Relaxed structures: Pb4SnSe4Te

One point defect at a time was put into Pb4SnSe4Te: Pb vacancy (site 2 of 4); Se-on-Pb antisite (site 3 of 4); Sn interstitial. The perfect cell has 30 atoms. Its lattice was held, and the atoms relaxed.

Pb4SnSe4Te (Cm), relaxed in r2SCAN (VASP):
{"group": "Cm", "cell": {"a": 7.616, "b": 4.397, "c": 18.119, "beta": 98.05}, "sites": [["Pb", "2a", 0.0984, 0.5, 0.7961], ["Pb", "2a", 0.1997, 0, 0.599], ["Pb", "2a", 0.3007, 0.5, 0.4019], ["Pb", "2a", 0.4976, 0.5, 0.9931], ["Se", "2a", 0, 0.5, 0.4999], ["Se", "2a", 0.1008, 0, 0.3023], ["Se", "2a", 0.2986, 0, 0.8948], ["Se", "2a", 0.3993, 0.5, 0.6974], ["Sn", "2a", 0.4031, 0, 0.2105], ["Te", "2a", 0.2017, 0.5, 0.105]]}

A neutral Pb vacancy (site 2 of 4) in Pb4SnSe4Te (Cm), 30-atom cell, relaxed in r2SCAN (VASP):
29
Lattice="6.5955 -3.8079 0 6.5955 3.8079 0 -2.1985 1.2693 17.9403" pbc="T T T"
Pb 4.388 0.036 0.275
Pb 8.748 0.027 0.255
Pb 6.56 3.798 0.275
Se 4.382 -2.424 1.808
Se 2.092 1.225 1.808
Se 6.647 1.239 1.868
Pb 6.617 -1.262 3.696
Pb 8.799 2.516 3.696
Se 8.729 0.038 5.433
Se 4.407 -0.091 5.471
Se 0.084 0.037 5.471
Pb 6.6 1.267 7.047
Pb 11.014 1.244 7.081
Pb 2.231 1.263 7.081
Se 6.572 -1.31 9.027
Se 2.222 -1.229 9.027
Se 4.428 2.521 9.043
Pb 4.415 0.011 10.647
Pb 6.595 3.787 10.647
Pb 8.835 -0.024 10.7
Se 4.324 -2.464 12.555
Se 2.097 1.295 12.555
Se 6.782 1.161 12.669
Sn 2.208 -1.251 14.168
Sn 6.584 -1.287 14.168
Sn 4.379 2.549 14.209
Te 8.729 0.038 15.856
Te 4.414 -0.005 16.003
Te 6.608 3.796 16.003

A neutral Pb vacancy (site 2 of 4) in Pb4SnSe4Te (Cm), 30-atom cell, relaxed in PBEsol (Quantum ESPRESSO):
29
Lattice="6.5044 -3.7553 0 6.5044 3.7553 0 -2.1681 1.2518 17.6962" pbc="T T T"
Pb 8.622 0.029 0.245
Pb 4.33 0.059 0.236
Pb 6.45 3.731 0.236
Se 4.319 -2.389 1.783
Se 2.06 1.209 1.783
Se 6.543 1.23 1.872
Pb 6.518 -1.252 3.632
Pb 8.679 2.492 3.632
Se 8.629 0.025 5.346
Se 4.352 -0.084 5.398
Se 0.08 0.029 5.398
Pb 6.53 1.237 6.976
Pb 10.857 1.223 6.999
Pb 2.201 1.252 6.999
Se 6.498 -1.284 8.891
Se 2.193 -1.23 8.891
Se 4.369 2.485 8.909
Pb 4.368 0.022 10.534
Pb 8.708 -0.021 10.542
Pb 6.502 3.717 10.534
Se 4.291 -2.454 12.376
Se 6.623 1.183 12.448
Se 2.103 1.266 12.376
Sn 6.479 -1.274 13.983
Sn 2.174 -1.219 13.983
Sn 4.324 2.511 13.996
Te 8.61 0.036 15.68
Te 4.349 -0.002 15.81
Te 6.513 3.746 15.81

A neutral Se-on-Pb antisite (site 3 of 4) in Pb4SnSe4Te (Cm), 30-atom cell, spin-polarized, relaxed in r2SCAN (VASP):
30
Lattice="6.5955 -3.8079 0 6.5955 3.8079 0 -2.1985 1.2693 17.9403" pbc="T T T"
Pb -0.015 0.009 0.18
Pb 4.382 0.008 0.18
Pb 8.755 0.023 0.172
Se 11.026 1.232 1.847
Se 2.248 1.259 1.847
Se 6.607 1.263 1.772
Pb 6.558 -1.222 3.716
Pb 8.734 2.548 3.716
Pb 4.312 2.588 3.737
Se 4.316 -0.076 5.329
Se 0.025 0.108 5.329
Se 8.823 -0.017 5.416
Pb 4.339 -2.416 7.138
Pb 2.063 1.258 7.138
Se 6.216 1.488 7.54
Se 4.576 2.435 8.847
Se 6.645 -1.393 8.997
Se 2.331 -1.25 8.997
Pb 8.693 0.058 10.745
Pb 4.376 -0.118 10.772
Pb 0.091 0.077 10.772
Se 2.279 1.234 12.463
Se 6.742 1.185 12.466
Se 11.063 1.218 12.463
Sn 2.194 -1.264 14.188
Sn 6.589 -1.268 14.188
Sn 4.37 2.554 14.23
Te 4.456 -0.022 16.001
Te 8.855 -0.035 16.006
Te 6.644 3.768 16.001

A neutral Se-on-Pb antisite (site 3 of 4) in Pb4SnSe4Te (Cm), 30-atom cell, spin-polarized, relaxed in PBEsol (Quantum ESPRESSO) (doubtful):
30
Lattice="6.5044 -3.7553 0 6.5044 3.7553 0 -2.1681 1.2518 17.6962" pbc="T T T"
Pb -0.004 0.008 0.166
Pb 4.328 -0.001 0.166
Pb 8.625 0.027 0.173
Se 6.461 1.277 1.806
Se 10.85 1.222 1.871
Se 2.199 1.258 1.871
Pb 6.48 -1.217 3.671
Pb 8.63 2.508 3.671
Pb 4.255 2.551 3.709
Se 4.256 -0.067 5.31
Se 0.017 0.103 5.31
Se 8.598 0.043 5.428
Pb 4.309 -2.445 7.056
Pb 2.104 1.246 7.056
Se 6.321 1.358 7.247
Se 4.666 2.313 8.626
Se 6.503 -1.336 8.875
Se 2.24 -1.208 8.875
Pb 4.327 -0.071 10.559
Pb 0.057 0.044 10.559
Pb 8.585 0.051 10.577
Se 6.625 1.182 12.339
Se 10.867 1.21 12.308
Se 2.218 1.25 12.308
Sn 6.502 -1.262 13.97
Sn 2.175 -1.245 13.97
Sn 4.313 2.517 13.993
Te 4.373 -0.005 15.809
Te 8.7 -0.016 15.812
Te 6.527 3.726 15.809

A neutral Sn interstitial in Pb4SnSe4Te (Cm), 30-atom cell, relaxed in r2SCAN (VASP):
31
Lattice="6.5955 -3.8079 0 6.5955 3.8079 0 -2.1985 1.2693 17.9403" pbc="T T T"
Pb 6.524 -3.766 0.377
Pb 4.397 -0.086 0.381
Pb 8.869 0.043 0.381
Se 2.203 1.273 1.96
Se 6.594 1.264 1.96
Se 4.408 -2.545 2.256
Pb 2.191 -1.265 3.825
Pb 6.599 -1.263 3.828
Pb 4.393 2.532 3.828
Se -0.001 0.001 5.516
Se 4.384 -0.027 5.509
Se 8.811 0.024 5.509
Pb 4.393 -2.536 7.245
Pb 2.19 1.28 7.256
Pb 6.582 1.272 7.256
Se 2.182 -1.26 8.845
Se 6.603 -1.271 9.008
Se 4.402 2.533 9.008
Pb 0.039 -0.023 10.686
Pb 4.349 -0.015 10.679
Pb 8.783 0.049 10.679
Se 6.396 1.151 12.445
Se 2.202 1.501 12.445
Se 4.589 -2.65 12.468
Sn 2.196 -1.268 13.137
Sn 6.599 -1.274 14.166
Sn 4.402 2.538 14.166
Sn 2.208 -1.275 16.061
Te -0.356 0.205 16.122
Te 4.768 0.201 16.125
Te 2.209 3.386 16.125

A neutral Sn interstitial in Pb4SnSe4Te (Cm), 30-atom cell, relaxed in PBEsol (Quantum ESPRESSO):
31
Lattice="6.5044 -3.7553 0 6.5044 3.7553 0 -2.1681 1.2518 17.6962" pbc="T T T"
Pb -0.033 0.019 0.442
Pb 4.334 0.009 0.424
Pb 8.664 -0.002 0.424
Se 2.154 1.237 1.967
Se 6.51 1.271 1.967
Se 4.336 -2.503 2.194
Pb 2.171 -1.254 3.792
Pb 6.489 -1.253 3.796
Pb 4.329 2.518 3.796
Se -0.009 0.005 5.436
Se 4.341 -0.01 5.447
Se 8.683 0.001 5.447
Pb 4.328 -2.498 7.126
Pb 2.165 1.242 7.136
Pb 6.511 1.26 7.136
Se 6.519 -1.244 8.807
Se 4.337 2.488 8.807
Se 2.162 -1.248 8.863
Pb -0.026 0.015 10.454
Pb 4.363 0.005 10.469
Pb 8.681 -0.026 10.469
Se 4.31 -2.488 12.24
Se 2.177 1.219 12.18
Se 6.537 1.26 12.18
Sn 2.162 -1.248 13.318
Sn 6.532 -1.249 13.897
Sn 4.348 2.478 13.897
Te -0.387 0.223 15.814
Te 4.732 0.203 15.819
Te 2.19 3.311 15.819
Sn 2.142 -1.237 16.16
